Relaxed structures: Ag2Se

Films of Ag2Se with (100) faces were cut to different thicknesses. Each has the bulk's composition, and bare surfaces. The in-plane lattice was held at the bulk's, and all atoms relaxed.

The (100) surface of Ag2Se (Cmcm), 4.5 Å film, relaxed in LDA (VASP):
12
Lattice="7.0953 0 0 0 7.793 0 0 0 15.253" pbc="T T F"
Ag 0 1.948 5.787
Ag 3.548 1.948 5.787
Se 1.774 0.288 5.98
Se 5.321 3.609 5.98
Ag 5.321 5.624 7.438
Ag 1.774 6.066 7.438
Ag 5.321 1.727 7.815
Ag 1.774 2.169 7.815
Se 1.774 4.184 9.273
Se 5.321 7.505 9.273
Ag 0 5.845 9.466
Ag 3.548 5.845 9.466

The (100) surface of Ag2Se (Cmcm), 6.8 Å film, relaxed in LDA (VASP):
18
Lattice="7.0953 0 0 0 7.793 0 0 0 17.506" pbc="T T F"
Se 1.774 0.439 6.192
Se 5.321 3.458 6.192
Ag 1.774 5.816 6.774
Ag 5.321 5.873 6.774
Ag 0 1.948 7.217
Ag 3.548 1.948 7.217
Ag 1.774 0.321 8.753
Ag 5.321 3.576 8.753
Se 1.774 4.001 8.753
Ag 0 5.845 8.753
Ag 3.548 5.845 8.753
Se 5.321 7.688 8.753
Ag 0 1.948 10.289
Ag 3.548 1.948 10.289
Ag 1.774 5.816 10.732
Ag 5.321 5.873 10.732
Se 1.774 0.439 11.314
Se 5.321 3.458 11.314

The (100) surface of Ag2Se (Cmcm), 9.0 Å film, relaxed in LDA (VASP):
24
Lattice="7.0953 0 0 0 7.793 0 0 0 19.759" pbc="T T F"
Se 1.774 0.366 6.258
Se 5.321 3.53 6.258
Ag 0 1.948 7.179
Ag 3.548 1.948 7.179
Ag 5.321 5.8 7.256
Ag 1.774 5.89 7.256
Se 5.321 0.142 8.502
Se 1.774 3.755 8.502
Ag 1.774 0.341 8.8
Ag 5.321 3.555 8.8
Ag 0 5.845 9.491
Ag 3.548 5.845 9.491
Ag 0 1.948 10.268
Ag 3.548 1.948 10.268
Ag 1.774 4.238 10.959
Ag 5.321 7.452 10.959
Se 5.321 4.038 11.257
Se 1.774 7.651 11.257
Ag 5.321 1.903 12.502
Ag 1.774 1.993 12.502
Ag 0 5.845 12.58
Ag 3.548 5.845 12.58
Se 1.774 4.263 13.501
Se 5.321 7.427 13.501
